Relaxed structures: InAl2P2Sb

The amount of Si in InAl2P2Sb was varied, by putting it in place of one P atom (next to 3 Al and 1 In) in cells of 24 and 12 atoms. In each cell the atoms and the lattice relaxed.

InAl2P2Sb (P3m1), relaxed in r2SCAN-L (VASP):
{"group": "P3m1", "cell": {"a": 4.086, "c": 10.244}, "sites": [["Al", "1b", "1/3", "2/3", 0.0075], ["Al", "1c", "2/3", "1/3", 0.3063], ["In", "1a", 0, 0, 0.6924], ["P", "1a", 0, 0, 0.9412], ["P", "1b", "1/3", "2/3", 0.239], ["Sb", "1c", "2/3", "1/3", 0.5638]]}

InAl2P2Sb (P3m1), relaxed in HSE06 (our DFT code):
{"group": "P3m1", "cell": {"a": 4.097, "c": 10.224}, "sites": [["Al", "1b", "1/3", "2/3", 0.0069], ["Al", "1c", "2/3", "1/3", 0.3073], ["In", "1a", 0, 0, 0.6912], ["P", "1a", 0, 0, 0.9397], ["P", "1b", "1/3", "2/3", 0.2395], ["Sb", "1c", "2/3", "1/3", 0.5654]]}

Si substituting for P (next to 3 Al and 1 In) in InAl2P2Sb (P3m1), 12.5% Si, relaxed in r2SCAN (our DFT code):
{"group": "P3m1", "cell": {"a": 8.141, "c": 10.381}, "sites": [["Al", "1b", "1/3", "2/3", 0.3092], ["Al", "1c", "2/3", "1/3", 0.0055], ["Al", "3d", 0.1666, 0.3332, 0.0065], ["Al", "3d", 0.3335, 0.1667, 0.3021], ["In", "1a", 0, 0, 0.7006], ["In", "3d", 0.5019, 0.0038, 0.6973], ["P", "1c", "2/3", "1/3", 0.2354], ["P", "3d", 0.0007, 0.5003, 0.9412], ["P", "3d", 0.1684, 0.3368, 0.2392], ["Sb", "1b", "1/3", "2/3", 0.5675], ["Sb", "3d", 0.3309, 0.1655, 0.5599], ["Si", "1a", 0, 0, 0.9433]]}

Si substituting for P (next to 3 Al and 1 In) in InAl2P2Sb (P3m1), 12.5% Si, relaxed in PBEsol (VASP):
{"group": "P3m1", "cell": {"a": 8.114, "c": 10.349}, "sites": [["Al", "1b", "1/3", "2/3", 0.3099], ["Al", "1c", "2/3", "1/3", 0.0051], ["Al", "3d", 0.167, 0.3341, 0.0061], ["Al", "3d", 0.3333, 0.1666, 0.3012], ["In", "1a", 0, 0, 0.7022], ["In", "3d", 0.5024, 0.0049, 0.6975], ["P", "1c", "2/3", "1/3", 0.2354], ["P", "3d", 0.0006, 0.5003, 0.9412], ["P", "3d", 0.1686, 0.3372, 0.239], ["Sb", "1b", "1/3", "2/3", 0.5685], ["Sb", "3d", 0.3296, 0.1648, 0.5597], ["Si", "1a", 0, 0, 0.9448]]}

Si substituting for P (next to 3 Al and 1 In) in InAl2P2Sb (P3m1), 12.5% Si, relaxed in r2SCAN-L (VASP):
{"group": "P3m1", "cell": {"a": 8.117, "c": 10.378}, "sites": [["Al", "1b", "1/3", "2/3", 0.3079], ["Al", "1c", "2/3", "1/3", 0.0057], ["Al", "3d", 0.1664, 0.3329, 0.0071], ["Al", "3d", 0.3336, 0.1668, 0.3016], ["In", "1a", 0, 0, 0.7012], ["In", "3d", 0.5016, 0.0033, 0.6981], ["P", "1c", "2/3", "1/3", 0.2348], ["P", "3d", 0.0009, 0.5005, 0.9424], ["P", "3d", 0.1683, 0.3366, 0.2387], ["Sb", "1b", "1/3", "2/3", 0.5658], ["Sb", "3d", 0.331, 0.1655, 0.5589], ["Si", "1a", 0, 0, 0.9442]]}

Si substituting for P (next to 3 Al and 1 In) in InAl2P2Sb (P3m1), 12.5% Si, relaxed in HSE06 (our DFT code):
{"group": "P3m1", "cell": {"a": 8.131, "c": 10.371}, "sites": [["Al", "1b", "1/3", "2/3", 0.3093], ["Al", "1c", "2/3", "1/3", 0.0056], ["Al", "3d", 0.1666, 0.3333, 0.0067], ["Al", "3d", 0.3334, 0.1667, 0.302], ["In", "1a", 0, 0, 0.7003], ["In", "3d", 0.5018, 0.0036, 0.6974], ["P", "1c", "2/3", "1/3", 0.2355], ["P", "3d", 0.0007, 0.5004, 0.9411], ["P", "3d", 0.1684, 0.3368, 0.2393], ["Sb", "1b", "1/3", "2/3", 0.5675], ["Sb", "3d", 0.3312, 0.1656, 0.5598], ["Si", "1a", 0, 0, 0.9433]]}

Si substituting for P (next to 3 Al and 1 In) in InAl2P2Sb (P3m1), 25% Si, relaxed in r2SCAN (our DFT code):
12
Lattice="2.0329 -3.521 0 -4.0657 0 0 0 0 -20.9734" pbc="T T T"
P 0 -2.347 -20.331
In 0 -2.347 -17.792
Sb -2.033 -1.174 -16.412
Al -2.033 -1.174 -13.697
P 0 0 -13.058
Al 0 0 -10.619
Si 0 -2.347 -9.877
In 0 -2.347 -7.337
Sb -2.033 -1.174 -5.814
Al -2.033 -1.174 -3.158
P 0 0 -2.438
Al 0 0 -0.064

Si substituting for P (next to 3 Al and 1 In) in InAl2P2Sb (P3m1), 25% Si, relaxed in PBEsol (VASP):
12
Lattice="2.0252 -3.5078 0 -4.0504 0 0 0 0 -20.9174" pbc="T T T"
P 0 -2.339 -20.276
In 0 -2.339 -17.749
Sb -2.025 -1.169 -16.364
Al -2.025 -1.169 -13.654
P 0 0 -13.019
Al 0 0 -10.589
Si 0 -2.339 -9.86
In 0 -2.339 -7.33
Sb -2.025 -1.169 -5.802
Al -2.025 -1.169 -3.144
P 0 0 -2.431
Al 0 0 -0.057

Si substituting for P (next to 3 Al and 1 In) in InAl2P2Sb (P3m1), 25% Si, relaxed in r2SCAN-L (VASP):
12
Lattice="2.0272 -3.5111 0 -4.0543 0 0 0 0 -20.9774" pbc="T T T"
P 0 -2.341 -20.344
In 0 -2.341 -17.8
Sb -2.027 -1.17 -16.402
Al -2.027 -1.17 -13.695
P 0 0 -13.055
Al 0 0 -10.625
Si 0 -2.341 -9.899
In 0 -2.341 -7.353
Sb -2.027 -1.17 -5.801
Al -2.027 -1.17 -3.149
P 0 0 -2.432
Al 0 0 -0.066

Si substituting for P (next to 3 Al and 1 In) in InAl2P2Sb (P3m1), 25% Si, relaxed in HSE06 (our DFT code):
12
Lattice="2.03 -3.516 0 -4.0599 0 0 0 0 -20.9612" pbc="T T T"
P 0 -2.344 -20.316
In 0 -2.344 -17.781
Sb -2.03 -1.172 -16.402
Al -2.03 -1.172 -13.689
P 0 0 -13.054
Al 0 0 -10.618
Si 0 -2.344 -9.875
In 0 -2.344 -7.336
Sb -2.03 -1.172 -5.807
Al -2.03 -1.172 -3.153
P 0 0 -2.435
Al 0 0 -0.062
